Relaxed structures: Fe3Sn

In Fe3Sn, one Sn atom in 6 was replaced by Al, Ge or Bi. All runs used one cell of 24 atoms, in which the atoms and the lattice relaxed.

Al substituting for Sn in Fe3Sn (P63/mmc), 1 in 6, spin-polarized, relaxed in PBEsol:
{"group": "R32", "cell": {"a": 9.186, "c": 12.718}, "sites": [["Al", "3a", 0, 0, 0], ["Fe", "9d", 0, 0.4825, 0], ["Fe", "9e", 0, 0.1836, 0.5], ["Fe", "18f", 0.0012, 0.177, 0.8361], ["Fe", "18f", 0.0059, 0.4905, 0.6664], ["Sn", "6c", 0, 0, 0.3337], ["Sn", "9e", 0, 0.6674, 0.5]]}

Ge substituting for Sn in Fe3Sn (P63/mmc), 1 in 6, spin-polarized, relaxed in PBEsol:
{"group": "R32", "cell": {"a": 9.17, "c": 12.742}, "sites": [["Fe", "9d", 0, 0.1848, 0], ["Fe", "9e", 0, 0.4817, 0.5], ["Fe", "18f", 0.002, 0.1755, 0.3364], ["Fe", "18f", 0.0066, 0.492, 0.1661], ["Ge", "3b", 0, 0, 0.5], ["Sn", "6c", 0, 0, 0.1658], ["Sn", "9d", 0, 0.6686, 0]]}

Bi substituting for Sn in Fe3Sn (P63/mmc), 1 in 6, spin-polarized, relaxed in PBEsol:
{"group": "R32", "cell": {"a": 9.364, "c": 12.765}, "sites": [["Bi", "3a", 0, 0, 0], ["Fe", "9d", 0, 0.4874, 0], ["Fe", "9e", 0, 0.1794, 0.5], ["Fe", "18f", 0.0014, 0.1863, 0.1686], ["Fe", "18f", 0.0041, 0.4848, 0.3328], ["Sn", "6c", 0, 0, 0.3328], ["Sn", "9e", 0, 0.6658, 0.5]]}
